Relaxed structures: IrO2

In IrO2, every Ir atom was replaced by Rh or Os. Each began in the structure of IrO2, and the atoms and the lattice relaxed within its symmetry.

RhO2 (P42/mnm), relaxed in PBE (GPAW):
{"group": "P4_2/mnm", "cell": {"a": 4.547, "c": 3.126}, "sites": [["O", "4f", 0.1931, 0.8069, 0.5], ["Rh", "2a", 0, 0, 0]]}

RhO2 (P42/mnm), relaxed in vdW-DF-C09 (SIESTA):
{"group": "P4_2/mnm", "cell": {"a": 4.477, "c": 3.103}, "sites": [["O", "4f", 0.1927, 0.8073, 0.5], ["Rh", "2a", 0, 0, 0]]}

OsO2 (P42/mnm), relaxed in vdW-DF-C09 (SIESTA):
{"group": "P4_2/mnm", "cell": {"a": 4.461, "c": 3.202}, "sites": [["O", "4f", 0.191, 0.809, 0.5], ["Os", "2a", 0, 0, 0]]}

RhO2 (P42/mnm), held on the lattice of IrO2, relaxed in PBEsol (VASP):
{"group": "P4_2/mnm", "cell": {"a": 4.485, "c": 3.165}, "sites": [["O", "4f", 0.1911, 0.8089, 0.5], ["Rh", "2a", 0, 0, 0]]}

RhO2 (P42/mnm), held on the lattice of IrO2, relaxed in PBE (GPAW):
{"group": "P4_2/mnm", "cell": {"a": 4.524, "c": 3.176}, "sites": [["O", "4f", 0.1918, 0.8082, 0.5], ["Rh", "2a", 0, 0, 0]]}

RhO2 (P42/mnm), held on the lattice of IrO2, relaxed in vdW-DF-C09 (SIESTA):
{"group": "P4_2/mnm", "cell": {"a": 4.475, "c": 3.174}, "sites": [["O", "4f", 0.191, 0.809, 0.5], ["Rh", "2a", 0, 0, 0]]}
